Crystal record: Ba2ZnAl7 (P-4m2)

The starting structure is a calculated one from the Alexandria database (agm003511050).

How was it computed?
Structure relaxed by r2SCAN in our DFT code. Relaxed separately: the hybrid HSE06 (our DFT code) and PBEsol (our DFT code).

Computing times, on virtual CPUs of a shared AMD EPYC server
Method | k-points | One run
r2SCAN (our DFT code) | 7×7×3 | 30 s on 1 CPU
PBEsol (our DFT code) | 7×7×3 | 20 s on 1 CPU
OFR2 (VASP) | 7×7×3 | not given
revTPSS (VASP) | 7×7×3 | not given
HSE03 (our DFT code) | 7×7×3 | 55 s on 4 CPUs
HSE06 (our DFT code) | 7×7×3 | 66 s on 4 CPUs
One run is the wall time to compute the 10-atom cell from scratch, at fixed geometry with those k-points, plus any analysis of its bands, orbitals and charges, which differs between methods.

The resistivity is only the part that phonons cause in a perfect, ordered crystal, by the Boltzmann equation with harmonic phonons and no thermal expansion. In tests, half of 74 compounds measured 1.1 to 2 times r2SCAN's value, or 1.2 to 2.1 times PBEsol's, in part from their defects. A quarter measured more, carbides often several times as much, and a few about a third less than was computed. The mean over directions is the inverse of the mean conductivity, and is near a polycrystal's value. HSE06 tends to make a metal's bands too wide and its moments too large, so a GGA is often nearer to measurement.

Where are the atoms?
{"space_group": "P-4m2 (No. 115)", "abc_angstrom": [4.535, 4.535, 11.359], "angles": [90, 90, 90], "sites": [["Al", "1b", 0.5, 0.5, 0], ["Al", "1c", 0.5, 0.5, 0.5], ["Al", "1d", 0, 0, 0.5], ["Al", "2g", 0.5, 0, 0.3667], ["Al", "2g", 0.5, 0, 0.1276], ["Zn", "1a", 0, 0, 0], ["Ba", "2g", 0, 0.5, 0.2482]]}

What does the calculation predict?
Method | Formation energy (eV/atom) | Volume per atom (Å³) | Resistivity from phonons at 300 K (mean over directions), in μΩ cm | Bulk modulus (GPa)
r2SCAN | −0.277 | 23.37 | 27.4 | n/a
HSE06 | −0.281 | 23.29 | n/a | 54
PBEsol | −0.246 | 22.62 | 26.7 | 56

It has no band gap in r2SCAN. It has none in HSE03 or HSE06 either.

What is known of its stability?
At 0 K, r2SCAN finds no imaginary vibration in a supercell of 180 atoms.